Relaxed structures: Cd5HgTe6

Films of Cd5HgTe6 with (100) faces were cut to different thicknesses. Each has the bulk's composition, and bare surfaces. Indices refer to the conventional cell of the ordered crystal (C2). On the cubic axes of the simpler crystal in which Cd and Hg aren't told apart, (100) is of the type {110}. The in-plane lattice was held at the bulk's, and all atoms relaxed.

Cd5HgTe6 (C2), relaxed in PBEsol:
{"group": "C2", "cell": {"a": 14.522, "b": 6.488, "c": 9.187, "beta": 108.46}, "sites": [["Cd", "2a", 0, 0.6665, 0], ["Cd", "4c", 0.1666, 0.167, 0.3332], ["Cd", "4c", 0.1667, 0.1667, 0.8335], ["Hg", "2b", 0, 0.6664, 0.5], ["Te", "4c", 0, 0.9173, 0.7506], ["Te", "4c", 0.1666, 0.4167, 0.0833], ["Te", "4c", 0.1672, 0.4159, 0.5836]]}

Cd5HgTe6 (C2), relaxed in r2SCAN:
{"group": "C2", "cell": {"a": 14.671, "b": 6.557, "c": 9.281, "beta": 108.45}, "sites": [["Cd", "2a", 0, 0.666, 0], ["Cd", "4c", 0.1666, 0.1671, 0.3333], ["Cd", "4c", 0.1667, 0.1666, 0.8334], ["Hg", "2b", 0, 0.6666, 0.5], ["Te", "4c", 0, 0.9173, 0.2493], ["Te", "4c", 0.1667, 0.4166, 0.0833], ["Te", "4c", 0.1672, 0.4161, 0.5836]]}

The (100) surface of Cd5HgTe6 (C2), 6.9 Å film, relaxed in HSE06:
12
Lattice="6.5612 0.0012 0 -0.0017 9.2856 0 0 0 17.6033" pbc="T T F"
Te 6.007 2.317 6.284
Te 6.025 6.96 6.318
Cd 4.631 4.648 6.962
Cd 4.63 9.271 6.962
Te 2.528 0.023 8.801
Hg 0.692 2.316 8.801
Te 2.527 4.609 8.801
Cd 0.865 6.959 8.801
Cd 4.631 4.648 10.641
Cd 4.63 9.271 10.641
Te 6.007 2.317 11.319
Te 6.026 6.96 11.285

The (100) surface of Cd5HgTe6 (C2), 6.9 Å film, relaxed in PBEsol:
12
Lattice="6.4883 0.0013 0 -0.0015 9.1873 0 0 0 17.6033" pbc="T T F"
Te 5.945 2.293 6.285
Te 5.97 6.886 6.33
Cd 4.594 4.598 7.017
Cd 4.594 9.174 7.017
Te 2.478 0.023 8.801
Hg 0.662 2.291 8.801
Te 2.477 4.56 8.801
Cd 0.834 6.885 8.801
Cd 4.594 4.597 10.586
Cd 4.594 9.174 10.586
Te 5.945 2.292 11.317
Te 5.969 6.886 11.273

The (100) surface of Cd5HgTe6 (C2), 6.9 Å film, relaxed in r2SCAN:
12
Lattice="6.5568 0.0012 0 -0.0017 9.2802 0 0 0 17.6033" pbc="T T F"
Te 6 2.315 6.259
Te 6.034 6.956 6.316
Cd 4.642 4.649 6.988
Cd 4.641 9.261 6.988
Te 2.519 0.034 8.801
Hg 0.623 2.314 8.801
Te 2.518 4.596 8.801
Cd 0.873 6.955 8.802
Cd 4.642 4.649 10.614
Cd 4.641 9.262 10.614
Te 6.001 2.315 11.343
Te 6.033 6.956 11.287

The (100) surface of Cd5HgTe6 (C2), 13.8 Å film, relaxed in HSE06:
24
Lattice="6.5612 0.0012 0 -0.0017 9.2856 0 0 0 24.4887" pbc="T T F"
Te 6.03 2.314 6.208
Te 6.054 6.958 6.239
Cd 4.736 4.643 7.029
Cd 4.734 9.272 7.03
Hg 0.95 2.314 8.573
Cd 0.988 6.956 8.623
Te 2.626 0.001 8.839
Te 2.626 4.627 8.836
Te 5.945 2.316 11.014
Te 5.933 6.955 11.012
Cd 4.287 4.628 11.171
Cd 4.294 9.285 11.169
Cd 1.014 2.306 13.319
Cd 1.006 6.963 13.317
Te 2.653 4.636 13.476
Te 2.663 9.276 13.474
Te 5.906 2.305 15.649
Te 5.906 6.964 15.651
Cd 4.269 4.634 15.865
Hg 4.229 9.277 15.915
Cd 1.454 2.319 17.458
Cd 1.455 6.948 17.459
Te 2.774 4.633 18.249
Te 2.748 9.277 18.28

The (100) surface of Cd5HgTe6 (C2), 13.8 Å film, relaxed in PBEsol:
24
Lattice="6.4883 0.0013 0 -0.0015 9.1873 0 0 0 24.4887" pbc="T T F"
Te 5.961 2.291 6.244
Te 5.995 6.886 6.286
Cd 4.703 4.594 7.119
Cd 4.7 9.176 7.12
Hg 0.927 2.291 8.607
Cd 0.971 6.883 8.656
Te 2.589 0 8.889
Te 2.59 4.581 8.886
Te 5.874 2.293 11.025
Te 5.866 6.881 11.017
Cd 4.237 4.581 11.189
Cd 4.247 9.186 11.185
Cd 1.003 2.283 13.303
Cd 0.992 6.887 13.299
Te 2.622 4.588 13.471
Te 2.628 9.176 13.463
Te 5.832 2.281 15.599
Te 5.833 6.888 15.602
Cd 4.215 4.585 15.832
Hg 4.169 9.177 15.881
Cd 1.456 2.293 17.368
Cd 1.458 6.874 17.369
Te 2.751 4.583 18.202
Te 2.716 9.178 18.244

The (100) surface of Cd5HgTe6 (C2), 13.8 Å film, relaxed in r2SCAN:
24
Lattice="6.5568 0.0012 0 -0.0017 9.2802 0 0 0 24.4887" pbc="T T F"
Te 6.016 2.313 6.185
Te 6.057 6.956 6.235
Cd 4.753 4.643 7.059
Cd 4.749 9.266 7.061
Hg 0.932 2.314 8.556
Cd 0.987 6.953 8.621
Te 2.622 0.002 8.848
Te 2.623 4.625 8.844
Te 5.937 2.316 11.012
Te 5.926 6.95 11.006
Cd 4.292 0 11.175
Cd 4.279 4.625 11.178
Cd 1.013 2.304 13.313
Cd 1 6.959 13.31
Te 2.648 4.634 13.481
Te 2.657 9.269 13.476
Te 5.9 2.303 15.64
Te 5.9 6.96 15.644
Cd 4.265 4.631 15.866
Hg 4.208 9.271 15.932
Cd 1.471 2.318 17.426
Cd 1.474 6.942 17.428
Te 2.779 4.629 18.253
Te 2.736 9.271 18.303

The (100) surface of Cd5HgTe6 (C2), 20.7 Å film, relaxed in HSE06:
36
Lattice="6.5612 0.0012 0 -0.0017 9.2856 0 0 0 31.374" pbc="T T F"
Te 6.071 2.313 6.178
Te 6.092 6.956 6.208
Cd 4.766 4.641 6.976
Cd 4.764 9.271 6.977
Hg 0.961 2.312 8.565
Cd 1.012 6.955 8.604
Te 2.652 0.001 8.779
Te 2.652 4.624 8.778
Te 5.978 2.313 11.007
Te 5.971 6.955 11.001
Cd 4.322 4.629 11.092
Cd 4.326 9.281 11.091
Cd 1.032 2.31 13.347
Cd 1.02 6.955 13.343
Te 2.668 4.635 13.383
Te 2.668 9.273 13.379
Te 5.965 2.311 15.685
Cd 4.322 4.632 15.687
Te 5.965 6.954 15.688
Hg 4.32 9.275 15.687
Cd 1.021 2.309 18.03
Te 2.668 4.629 17.99
Cd 1.031 6.953 18.026
Te 2.668 9.276 17.995
Cd 4.322 4.635 20.281
Cd 4.326 9.269 20.283
Te 5.972 2.31 20.372
Te 5.978 6.952 20.366
Te 2.652 4.64 22.596
Te 2.65 9.263 22.595
Cd 1.013 2.308 22.769
Hg 0.961 6.951 22.808
Cd 4.766 4.624 24.397
Cd 4.764 9.28 24.397
Te 6.093 2.309 25.166
Te 6.07 6.952 25.196

The (100) surface of Cd5HgTe6 (C2), 20.7 Å film, relaxed in PBEsol:
36
Lattice="6.4883 0.0013 0 -0.0015 9.1873 0 0 0 31.374" pbc="T T F"
Te 6.006 2.291 6.252
Te 6.036 6.885 6.293
Cd 4.732 4.593 7.101
Cd 4.731 9.176 7.101
Hg 0.934 2.29 8.642
Cd 0.993 6.883 8.678
Te 2.614 0.002 8.859
Te 2.614 4.579 8.86
Te 5.904 6.882 11.048
Te 5.906 2.291 11.061
Cd 4.271 4.584 11.141
Cd 4.276 9.182 11.137
Cd 1.022 2.289 13.37
Te 2.639 4.588 13.411
Cd 1.007 6.88 13.365
Te 2.633 9.175 13.398
Te 5.904 2.289 15.685
Cd 4.28 4.583 15.687
Te 5.904 6.878 15.689
Hg 4.269 9.177 15.687
Cd 1.007 2.285 18.008
Te 2.639 4.578 17.962
Cd 1.021 6.877 18.003
Te 2.633 9.178 17.975
Cd 4.271 4.582 20.233
Cd 4.276 9.172 20.236
Te 5.905 2.285 20.326
Te 5.905 6.876 20.312
Te 2.614 4.587 22.514
Te 2.612 9.164 22.514
Cd 0.993 2.282 22.695
Hg 0.933 6.875 22.731
Cd 4.732 4.574 24.272
Cd 4.731 9.178 24.273
Te 6.036 2.282 25.08
Te 6.005 6.876 25.121

The (100) surface of Cd5HgTe6 (C2), 20.7 Å film, relaxed in r2SCAN:
36
Lattice="6.5568 0.0012 0 -0.0017 9.2802 0 0 0 31.374" pbc="T T F"
Te 6.063 2.312 6.157
Te 6.096 6.952 6.205
Cd 4.783 4.639 7.006
Cd 4.781 9.265 7.006
Hg 0.934 2.311 8.561
Cd 1.012 6.951 8.604
Te 2.649 0.002 8.782
Te 2.648 4.621 8.782
Te 5.968 2.312 11.016
Te 5.967 6.951 10.998
Cd 4.315 4.63 11.093
Cd 4.319 9.273 11.09
Cd 1.034 2.31 13.348
Cd 1.015 6.949 13.341
Te 2.667 4.634 13.386
Te 2.662 9.266 13.375
Te 5.966 2.314 15.684
Cd 4.321 4.63 15.687
Te 5.965 6.946 15.689
Hg 4.315 9.27 15.687
Cd 1.016 2.309 18.032
Te 2.667 4.624 17.988
Cd 1.033 6.947 18.026
Te 2.662 9.272 17.998
Cd 4.315 4.63 20.281
Cd 4.319 9.266 20.283
Te 5.968 2.309 20.375
Te 5.967 6.947 20.357
Te 2.648 4.638 22.591
Te 2.647 9.256 22.591
Cd 1.013 2.307 22.769
Hg 0.933 6.947 22.813
Cd 4.783 4.62 24.367
Cd 4.781 9.274 24.368
Te 6.097 2.307 25.168
Te 6.062 6.948 25.216
